Relaxed structures: Sn2SSe3

Hydrostatic pressure was applied to Sn2SSe3. The atoms and the lattice relaxed at each pressure.

Sn2SSe3 (P-3m1), relaxed in PBE+D3(BJ) (GPAW):
{"group": "P-3m1", "cell": {"a": 3.792, "c": 23.775}, "sites": [["S", "2d", "1/3", "2/3", 0.9436], ["Se", "2d", "1/3", "2/3", 0.1842], ["Se", "2d", "1/3", "2/3", 0.4399], ["Se", "2d", "1/3", "2/3", 0.6952], ["Sn", "2c", 0, 0, 0.1169], ["Sn", "2c", 0, 0, 0.3724]]}

Sn2SSe3 (P-3m1), at 0.5 GPa, relaxed in r2SCAN+D3(BJ) (VASP):
{"group": "P-3m1", "cell": {"a": 3.777, "c": 24.259}, "sites": [["S", "2d", "1/3", "2/3", 0.9418], ["Se", "2d", "1/3", "2/3", 0.1821], ["Se", "2d", "1/3", "2/3", 0.4379], ["Se", "2d", "1/3", "2/3", 0.693], ["Sn", "2c", 0, 0, 0.1169], ["Sn", "2c", 0, 0, 0.3724]]}

Sn2SSe3 (P-3m1), at 0.5 GPa, relaxed in PBE+D3(BJ) (GPAW):
{"group": "P-3m1", "cell": {"a": 3.784, "c": 23.479}, "sites": [["S", "2d", "1/3", "2/3", 0.9446], ["Se", "2d", "1/3", "2/3", 0.1848], ["Se", "2d", "1/3", "2/3", 0.4407], ["Se", "2d", "1/3", "2/3", 0.6961], ["Sn", "2c", 0, 0, 0.1166], ["Sn", "2c", 0, 0, 0.3723]]}

Sn2SSe3 (P-3m1), at 1 GPa, relaxed in r2SCAN+D3(BJ) (VASP):
{"group": "P-3m1", "cell": {"a": 3.77, "c": 23.985}, "sites": [["S", "2d", "1/3", "2/3", 0.9426], ["Se", "2d", "1/3", "2/3", 0.1827], ["Se", "2d", "1/3", "2/3", 0.4385], ["Se", "2d", "1/3", "2/3", 0.6939], ["Sn", "2c", 0, 0, 0.1168], ["Sn", "2c", 0, 0, 0.3723]]}

Sn2SSe3 (P-3m1), at 1 GPa, relaxed in PBE+D3(BJ) (GPAW):
{"group": "P-3m1", "cell": {"a": 3.778, "c": 23.236}, "sites": [["S", "2d", "1/3", "2/3", 0.9454], ["Se", "2d", "1/3", "2/3", 0.1853], ["Se", "2d", "1/3", "2/3", 0.4413], ["Se", "2d", "1/3", "2/3", 0.6969], ["Sn", "2c", 0, 0, 0.1165], ["Sn", "2c", 0, 0, 0.3722]]}

Sn2SSe3 (P-3m1), at 1.5 GPa, relaxed in r2SCAN+D3(BJ) (VASP):
{"group": "P-3m1", "cell": {"a": 3.763, "c": 23.749}, "sites": [["S", "2d", "1/3", "2/3", 0.9432], ["Se", "2d", "1/3", "2/3", 0.1833], ["Se", "2d", "1/3", "2/3", 0.4391], ["Se", "2d", "1/3", "2/3", 0.6945], ["Sn", "2c", 0, 0, 0.1167], ["Sn", "2c", 0, 0, 0.3723]]}

Sn2SSe3 (P-3m1), at 1.5 GPa, relaxed in PBE+D3(BJ) (GPAW):
{"group": "P-3m1", "cell": {"a": 3.771, "c": 23.03}, "sites": [["S", "2d", "1/3", "2/3", 0.946], ["Se", "2d", "1/3", "2/3", 0.1857], ["Se", "2d", "1/3", "2/3", 0.4418], ["Se", "2d", "1/3", "2/3", 0.6975], ["Sn", "2c", 0, 0, 0.1164], ["Sn", "2c", 0, 0, 0.3722]]}
